Computed properties of La4Ir4NiPd (C2/m)

La4Ir4NiPd was built from La2Ir2Ni (Immm) by replacing 50% of the Ni by Pd in an ordered pattern.

Structure relaxed by r2SCAN in our DFT code. Relaxed separately: the hybrid HSE06 (our DFT code), PBEsol (our DFT code) and the machine-learned potential SevenNet-0.

Computing times, on virtual CPUs of a shared AMD EPYC server
Method | k-points | One run
r2SCAN (our DFT code) | 7×7×7 | 4.8 min on 2 CPUs
PBEsol (our DFT code) | 7×7×7 | 2.7 min on 1 CPU
r2SCAN-L (VASP) | 7×7×7 | not given
r2SCAN (our DFT code, second run) | 7×7×7 | 3.4 min on 1 CPU
HSE03 (our DFT code) | 7×7×7 | 6 min on 16 CPUs
HSE06 (our DFT code) | 7×7×7 | 6.1 min on 16 CPUs
SevenNet-0 | n/a | under 1 s on 1 CPU
One run is the wall time to compute the 10-atom cell from scratch, at fixed geometry with those k-points, plus any analysis of its bands, orbitals and charges, which differs between methods.

The properties listed below are for a state with no moment on Ni. HSE06 tends to make a metal's bands too wide and its moments too large, so a GGA is often nearer to measurement. The density of states is a broadened average over interpolated bands, and can be 20% or more from the value at the Fermi level itself.

{"space_group": "C2/m (No. 12)", "abc_angstrom": [9.634, 5.645, 8.895], "angles": [90, 117.71, 90], "sites": [["Pd", "2a", 0, 0, 0], ["Ni", "2c", 0, 0, 0.5], ["La", "4i", 0.6968, 0, 0.0989], ["La", "4i", 0.2984, 0, 0.4003], ["Ir", "8j", 0.0054, 0.2494, 0.7399]]}

Property | r2SCAN | HSE06 | PBEsol | SevenNet-0
Formation energy (eV/atom) | −0.690 | −0.700 | −0.587 | −0.625
Volume per atom (Å³) | 21.41 | 21.29 | 20.76 | 22.11
Bulk modulus (GPa) | n/a | n/a | 127 | 93
Density of states within 0.4 eV of E_F (states/eV per atom) | 0.58 | 0.43 | 0.63 | n/a
Shear modulus (GPa) | n/a | n/a | 27 | 17
Debye temperature from elasticity (K) | n/a | n/a | 184 | 148

It has no band gap in r2SCAN. It has none in HSE03 or HSE06 either.

At 0 K, r2SCAN finds no imaginary vibration at the zone centre, though SevenNet-0 finds a vibration that is very soft or unstable.